Relaxed structures: InB2N3

In InB2N3, one In atom in 8 (site 2 of 2) was replaced by Zn, Ge or Sn. All runs used one cell of 48 atoms, in which the atoms and the lattice relaxed.

Zn substituting for In (site 2 of 2) in InB2N3 (P3m1), 1 in 8, relaxed in PBEsol:
{"group": "P3m1", "cell": {"a": 5.636, "c": 14.768}, "sites": [["B", "1a", 0, 0, 0.8282], ["B", "1c", "2/3", "1/3", 0.3301], ["B", "1c", "2/3", "1/3", 0.6879], ["B", "1c", "2/3", "1/3", 0.9695], ["B", "3d", 0.0005, 0.5002, 0.8278], ["B", "3d", 0.1644, 0.3289, 0.3317], ["B", "3d", 0.1654, 0.3308, 0.6864], ["B", "3d", 0.1668, 0.3336, 0.9695], ["In", "1a", 0, 0, 0.1488], ["In", "3d", 0.001, 0.5005, 0.5067], ["In", "3d", 0.001, 0.5005, 0.1495], ["N", "1a", 0, 0, 0.0035], ["N", "1a", 0, 0, 0.3702], ["N", "1a", 0, 0, 0.7252], ["N", "1c", "2/3", "1/3", 0.2302], ["N", "1c", "2/3", "1/3", 0.5888], ["N", "1c", "2/3", "1/3", 0.8653], ["N", "3d", 0.0001, 0.5, 0.0038], ["N", "3d", 0.1592, 0.3183, 0.5868], ["N", "3d", 0.1657, 0.3314, 0.2313], ["N", "3d", 0.1668, 0.3336, 0.8653], ["N", "3d", 0.5, 0, 0.7246], ["N", "3d", 0.5004, 0.0008, 0.3642], ["Zn", "1a", 0, 0, 0.5093]]}

Ge substituting for In (site 2 of 2) in InB2N3 (P3m1), 1 in 8, relaxed in PBEsol:
{"group": "P3m1", "cell": {"a": 5.638, "c": 14.878}, "sites": [["B", "1a", 0, 0, 0.8287], ["B", "1c", "2/3", "1/3", 0.3279], ["B", "1c", "2/3", "1/3", 0.6859], ["B", "1c", "2/3", "1/3", 0.9684], ["B", "3d", 0.1645, 0.329, 0.3299], ["B", "3d", 0.1668, 0.3335, 0.9688], ["B", "3d", 0.1688, 0.3377, 0.69], ["B", "3d", 0.5002, 0.0004, 0.8283], ["Ge", "1a", 0, 0, 0.5364], ["In", "1a", 0, 0, 0.1481], ["In", "3d", 0.0021, 0.5011, 0.1483], ["In", "3d", 0.5002, 0.0003, 0.5041], ["N", "1a", 0, 0, 0.0023], ["N", "1a", 0, 0, 0.364], ["N", "1a", 0, 0, 0.7255], ["N", "1c", "2/3", "1/3", 0.2292], ["N", "1c", "2/3", "1/3", 0.5872], ["N", "1c", "2/3", "1/3", 0.8642], ["N", "3d", 0.0023, 0.5012, 0.7251], ["N", "3d", 0.1654, 0.3307, 0.2308], ["N", "3d", 0.1654, 0.3308, 0.5894], ["N", "3d", 0.1666, 0.3332, 0.8648], ["N", "3d", 0.5003, 0.0006, 0.3626], ["N", "3d", 0.5005, 0.001, 0.0019]]}

Sn substituting for In (site 2 of 2) in InB2N3 (P3m1), 1 in 8, relaxed in PBEsol:
{"group": "P3m1", "cell": {"a": 5.682, "c": 14.874}, "sites": [["B", "1a", 0, 0, 0.8288], ["B", "1c", "2/3", "1/3", 0.3277], ["B", "1c", "2/3", "1/3", 0.6875], ["B", "1c", "2/3", "1/3", 0.9688], ["B", "3d", 0.1667, 0.3334, 0.969], ["B", "3d", 0.1672, 0.3345, 0.3289], ["B", "3d", 0.168, 0.336, 0.6901], ["B", "3d", 0.5002, 0.0004, 0.8288], ["In", "1a", 0, 0, 0.1485], ["In", "3d", 0.0014, 0.5007, 0.1486], ["In", "3d", 0.5004, 0.0007, 0.5063], ["N", "1a", 0, 0, 0.0028], ["N", "1a", 0, 0, 0.364], ["N", "1a", 0, 0, 0.7259], ["N", "1c", "2/3", "1/3", 0.2292], ["N", "1c", "2/3", "1/3", 0.5887], ["N", "1c", "2/3", "1/3", 0.865], ["N", "3d", 0.0007, 0.5003, 0.3626], ["N", "3d", 0.0013, 0.5006, 0.7259], ["N", "3d", 0.1659, 0.3318, 0.2304], ["N", "3d", 0.1665, 0.333, 0.8654], ["N", "3d", 0.1688, 0.3377, 0.5902], ["N", "3d", 0.5003, 0.0006, 0.0024], ["Sn", "1a", 0, 0, 0.5175]]}
